Relaxed structures: Al4P3As

One point defect at a time was put into strained Al4P3As: P-on-As antisite; O interstitial. The perfect cell has 40 atoms. Its lattice was held, and the atoms relaxed.

Al4P3As (I-42m), under -0.5% of biaxial strain in the (001) plane, relaxed in PBEsol (VASP):
{"group": "I-42m", "cell": {"a": 5.495, "c": 11.099}, "sites": [["Al", "8i", 0.244, 0.244, 0.6272], ["As", "2a", 0, 0, 0], ["P", "2b", 0, 0, 0.5], ["P", "4d", 0, 0.5, 0.25]]}

Al4P3As (I-42m), under -0.5% of biaxial strain in the (001) plane, relaxed in LDA (CP2K):
{"group": "I-42m", "cell": {"a": 5.495, "c": 10.923}, "sites": [["Al", "8i", 0.2443, 0.2443, 0.6271], ["As", "2a", 0, 0, 0], ["P", "2b", 0, 0, 0.5], ["P", "4d", 0, 0.5, 0.25]]}

A neutral P-on-As antisite in Al4P3As (I-42m), under -0.5% of biaxial strain in the (001) plane, 40-atom cell, relaxed in PBEsol (VASP):
{"group": "I-4", "cell": {"a": 12.287, "c": 11.099}, "sites": [["Al", "8g", 0.0458, 0.3488, 0.1268], ["Al", "8g", 0.0488, 0.8535, 0.3726], ["Al", "8g", 0.05, 0.8503, 0.8764], ["Al", "8g", 0.0543, 0.3509, 0.6279], ["Al", "8g", 0.2473, 0.7485, 0.128], ["As", "8g", 0.0994, 0.6997, 0.5002], ["P", "2a", 0, 0, 0], ["P", "2b", 0, 0, 0.5], ["P", "2c", 0, 0.5, 0.25], ["P", "2d", 0, 0.5, 0.75], ["P", "8g", 0.0995, 0.1992, 0.7513], ["P", "8g", 0.0995, 0.1991, 0.2485], ["P", "8g", 0.1007, 0.7012, 0.9999]]}

A neutral P-on-As antisite in Al4P3As (I-42m), under -0.5% of biaxial strain in the (001) plane, 40-atom cell, relaxed in LDA (CP2K):
{"group": "I-4", "cell": {"a": 12.287, "c": 10.923}, "sites": [["Al", "8g", 0.0461, 0.3489, 0.1267], ["Al", "8g", 0.0489, 0.8533, 0.3727], ["Al", "8g", 0.05, 0.8502, 0.8764], ["Al", "8g", 0.0541, 0.3508, 0.6278], ["Al", "8g", 0.2475, 0.7486, 0.1279], ["As", "8g", 0.0994, 0.6998, 0.5002], ["P", "2a", 0, 0, 0], ["P", "2b", 0, 0, 0.5], ["P", "2c", 0, 0.5, 0.25], ["P", "2d", 0, 0.5, 0.75], ["P", "8g", 0.0995, 0.1992, 0.2486], ["P", "8g", 0.0996, 0.1992, 0.7513], ["P", "8g", 0.1006, 0.7011, 0]]}

A neutral O interstitial in Al4P3As (I-42m), under -0.5% of biaxial strain in the (001) plane, 40-atom cell, relaxed in PBEsol (VASP):
41
Lattice="-8.2423 2.7474 -5.5495 2.7474 8.2423 -5.5495 -2.7474 -8.2423 -5.5495" pbc="T T T"
P -8.226 -0.01 -13.847
P -5.552 2.742 -13.815
Al -6.904 1.371 -12.453
Al -4.142 4.018 -12.465
Al -6.836 6.941 -12.488
P -8.34 -2.782 -11.194
P -8.204 2.765 -11.058
P -2.72 2.75 -11.069
As -5.436 5.533 -11.068
As -5.469 -0.025 -11.049
Al -7.022 -1.453 -9.811
Al -9.589 -4.091 -9.676
Al -1.358 -1.4 -9.659
Al -6.848 4.106 -9.669
Al -1.384 4.112 -9.664
Al -4.043 1.39 -9.648
Al -4.031 6.925 -9.645
P -5.733 -2.974 -8.56
P -8.161 -0.001 -8.304
P -2.6 0.082 -8.3
P -5.457 2.742 -8.323
P 0.066 2.809 -8.309
P -2.714 5.502 -8.289
O -5.138 -1.711 -7.762
Al -1.392 -4.135 -7.004
Al -4.143 4.154 -6.967
Al -4.126 -6.83 -6.931
Al -6.76 1.338 -6.934
Al -1.234 1.4 -6.941
Al -1.313 6.842 -6.929
Al -3.935 -1.052 -6.73
As -8.215 2.734 -5.55
As -2.756 2.722 -5.569
As -2.692 -2.726 -5.497
P 0.041 5.511 -5.524
P -5.447 0.126 -5.393
Al -1.316 4.099 -4.213
Al -1.28 -1.33 -4.078
Al -4.111 1.417 -4.015
P -0.012 2.739 -2.795
P -2.712 0.005 -2.731

A neutral O interstitial in Al4P3As (I-42m), under -0.5% of biaxial strain in the (001) plane, 40-atom cell, relaxed in LDA (CP2K):
41
Lattice="-8.2423 2.7474 -5.4613 2.7474 8.2423 -5.4613 -2.7474 -8.2423 -5.4613" pbc="T T T"
P -8.225 -0.01 -13.629
P -5.55 2.743 -13.595
Al -6.902 1.371 -12.257
Al -4.141 4.021 -12.273
Al -6.836 6.935 -12.29
P -8.334 -2.778 -11.013
As -5.47 -0.023 -10.877
P -8.205 2.765 -10.884
P -2.721 2.75 -10.896
As -5.434 5.532 -10.896
Al -7.01 -1.453 -9.656
Al -9.591 -4.091 -9.524
Al -1.358 -1.397 -9.506
Al -4.046 1.39 -9.497
Al -6.844 4.106 -9.52
Al -1.384 4.115 -9.514
Al -4.031 6.925 -9.497
P -5.724 -2.975 -8.431
P -8.163 -0.005 -8.173
P -2.61 0.079 -8.165
P -5.456 2.743 -8.19
P 0.06 2.805 -8.177
P -2.715 5.503 -8.159
O -5.159 -1.721 -7.608
Al -1.389 -4.134 -6.892
Al -4.141 4.154 -6.855
Al -4.124 -6.833 -6.821
Al -6.762 1.338 -6.823
Al -1.245 1.4 -6.828
Al -1.314 6.844 -6.819
Al -3.941 -1.061 -6.621
As -8.215 2.735 -5.462
As -2.753 2.733 -5.472
As -2.694 -2.726 -5.413
P 0.043 5.513 -5.438
P -5.442 0.128 -5.306
Al -1.307 4.103 -4.141
Al -1.282 -1.334 -4.016
Al -4.111 1.42 -3.952
P -2.712 0.007 -2.689
P -0.005 2.738 -2.75
